BeMg3O4 (P3m1)

This crystal was modelled from BeZn3O4 (P3m1; itself made from ZnO by substitution) by replacing Zn by Mg.

The geometry is from PBEsol (VASP, 520 eV cutoff) under symmetry constraints. Single-point runs followed with the hybrid HSE06@PBE (GPAW). Values from the machine-learned potential MACE-MPA-0+D3(BJ) follow a separate relaxation.

Computing times, on virtual CPUs of a shared server
Method | k-points | One run
PBEsol (VASP) | 13×13×3 | not given
HSE06@PBE (GPAW) | 5×5×1 | 50 s on 2 CPUs
MACE-MPA-0+D3(BJ) | n/a | under 1 s on 1 CPU
One run is the wall time to compute the 8-atom cell from scratch, at fixed geometry with those k-points, plus any analysis of its bands, orbitals and charges, which differs between methods.

A machine-learned potential finds that this structure, once disturbed, distorts and gains at least 50 meV per atom.

data_BeMg3O4
_symmetry_space_group_name_H-M 'P3m1'
_symmetry_Int_Tables_number 156
_cell_length_a 3.161
_cell_length_b 3.161
_cell_length_c 9.891
_cell_angle_alpha 90
_cell_angle_beta 90
_cell_angle_gamma 120
loop_
_atom_site_label
_atom_site_fract_x
_atom_site_fract_y
_atom_site_fract_z
Be1 0.3333 0.6667 0.5108
O1 0.6667 0.3333 0.4639
O2 0.3333 0.6667 0.1963
O3 0.6667 0.3333 0.9296
O4 0.3333 0.6667 0.6701
Mg1 0.6667 0.3333 0.2633
Mg2 0.3333 0.6667 0.9967
Mg3 0.6667 0.3333 0.7299

At 0 K, MACE-MPA-0+D3(BJ) finds it unstable against strain.

Property | Method and value
Band gap (eV) | PBEsol gives 3.91, HSE06@PBE gives 5.68
Formation energy (eV/atom) | PBEsol gives −2.619, MACE-MPA-0+D3(BJ) gives −2.726
Volume per atom (Å³) | PBEsol gives 10.70, MACE-MPA-0+D3(BJ) gives 10.79
Harmonic-mean electron mass (m_e) | PBEsol gives 0.378

In PBEsol the gap is nearly direct; the valence edge is mainly O p; the conduction edge is mainly O s and Mg s.